Relaxed structures: TiCl3

The amount of Zr in TiCl3 was varied, by putting it in place of one Ti atom in cells of 24 and 16 atoms. In each cell the atoms and the lattice relaxed.

TiCl3 (P63/mcm), spin-polarized, relaxed in r2SCAN+rVV10 (VASP):
{"group": "P6_3/mcm", "cell": {"a": 6.168, "c": 5.637}, "sites": [["Cl", "6g", 0, 0.3151, 0.25], ["Ti", "2b", 0, 0, 0]]}

TiCl3 (P63/mcm), spin-polarized, relaxed in LDA (SIESTA):
{"group": "P6_3/mcm", "cell": {"a": 5.942, "c": 5.54}, "sites": [["Cl", "6g", 0, 0.324, 0.25], ["Ti", "2b", 0, 0, 0]]}

Zr substituting for Ti in TiCl3 (P63/mcm), 16.7% Zr, spin-polarized, relaxed in PBE+D3(BJ) (VASP):
{"group": "R-3m", "cell": {"a": 10.767, "c": 17.146}, "sites": [["Cl", "18h", 0.1043, 0.2085, 0.5826], ["Cl", "18h", 0.1047, 0.2095, 0.2529], ["Cl", "18h", 0.1064, 0.2129, 0.9112], ["Ti", "3b", 0, 0, 0.5], ["Ti", "6c", 0, 0, 0.1724], ["Ti", "6c", 0, 0, 0.3346], ["Zr", "3a", 0, 0, 0]]}

Zr substituting for Ti in TiCl3 (P63/mcm), 16.7% Zr, spin-polarized, relaxed in LDA (SIESTA):
{"group": "R-3m", "cell": {"a": 10.351, "c": 16.861}, "sites": [["Cl", "18h", 0.1074, 0.2148, 0.5824], ["Cl", "18h", 0.1078, 0.2155, 0.253], ["Cl", "18h", 0.1096, 0.2191, 0.9107], ["Ti", "3b", 0, 0, 0.5], ["Ti", "6c", 0, 0, 0.1722], ["Ti", "6c", 0, 0, 0.3349], ["Zr", "3a", 0, 0, 0]]}

Zr substituting for Ti in TiCl3 (P63/mcm), 25% Zr, spin-polarized, relaxed in PBE+D3(BJ) (VASP):
{"group": "P-31m", "cell": {"a": 6.224, "c": 11.501}, "sites": [["Cl", "6k", 0, 0.3135, 0.6225], ["Cl", "6k", 0, 0.3192, 0.1325], ["Ti", "1b", 0, 0, 0.5], ["Ti", "2e", 0, 0, 0.2573], ["Zr", "1a", 0, 0, 0]]}

Zr substituting for Ti in TiCl3 (P63/mcm), 25% Zr, spin-polarized, relaxed in LDA (SIESTA):
{"group": "P-31m", "cell": {"a": 5.981, "c": 11.309}, "sites": [["Cl", "6k", 0, 0.3231, 0.6223], ["Cl", "6k", 0, 0.3286, 0.1333], ["Ti", "1b", 0, 0, 0.5], ["Ti", "2e", 0, 0, 0.2574], ["Zr", "1a", 0, 0, 0]]}
